Trigonal HgB2Si8N8 from first principles

This crystal was modelled from HgB2C8N8 (P-3m1) by replacing C by Si.

Structure relaxed by r2SCAN+D3(BJ) in our DFT code. Relaxed separately: rVV10 (our DFT code) and optPBE-vdW (VASP).

Computing times, on virtual CPUs of a shared AMD EPYC server
Method | k-points | One run
r2SCAN+D3(BJ) (our DFT code) | 4×4×5 | 38 s on 1 CPU
r2SCAN+D3(BJ) (VASP) | 4×4×5 | not given
rVV10 (our DFT code) | 4×4×5 | 32 s on 1 CPU
optPBE-vdW (VASP) | 4×4×5 | not given
r2SCAN+D3(BJ)-ATM (our DFT code) | 4×4×5 | 30 s on 1 CPU
HISS (our DFT code) | 2×2×3 | 61 s on 1 CPU
One run is the wall time to compute the 19-atom cell from scratch, at fixed geometry with those k-points, plus any analysis of its bands, orbitals and charges, which differs between methods.

An atom moved by 1.3 Å as the cell relaxed, so its bonds may not be those that it was built with. A machine-learned potential finds that this structure, once disturbed, distorts and gains at least 1283 meV per atom. optPBE-vdW is a nonlocal van der Waals functional whose exchange was fitted to molecular dimers. The density of states is a broadened average over interpolated bands, and can be 20% or more from the value at the Fermi level itself.

The crystal is trigonal, P-3m1 (No. 164), with a = 8.217 Å, c = 6.082 Å. Its sites are B 2d (2/3, 1/3, 0.494); Si 2d (1/3, 2/3, 0.202), 6i (0.4528, 0.2264, 0.278); N 2d (2/3, 1/3, 0.071), 6i (0.2360, 0.1180, 0.229); Hg 1a (0, 0, 0).

At 0 K, r2SCAN+D3(BJ) finds it unstable, with imaginary vibration at the zone centre (down to 231i cm⁻¹). In r2SCAN+D3(BJ) it is unstable against its elements.

Formation energy (eV/atom): r2SCAN+D3(BJ) gives 1.173, rVV10 gives 1.090, optPBE-vdW gives 1.095
Volume per atom (Å³): r2SCAN+D3(BJ) gives 18.72, rVV10 gives 19.55, optPBE-vdW gives 19.96
Density of states within 0.4 eV of E_F (states/eV per atom): r2SCAN+D3(BJ) gives 0.43, rVV10 gives 0.46, optPBE-vdW gives 0.47

It has no band gap in r2SCAN+D3(BJ), and the states at the Fermi level are mainly N p and Si p. The hybrid HSE06+D3(BJ) in our DFT code has no result, as its dispersion term jumps near this geometry. The hybrid HSE06+D3(BJ) in the program VASP has no result, as it failed a test of convergence.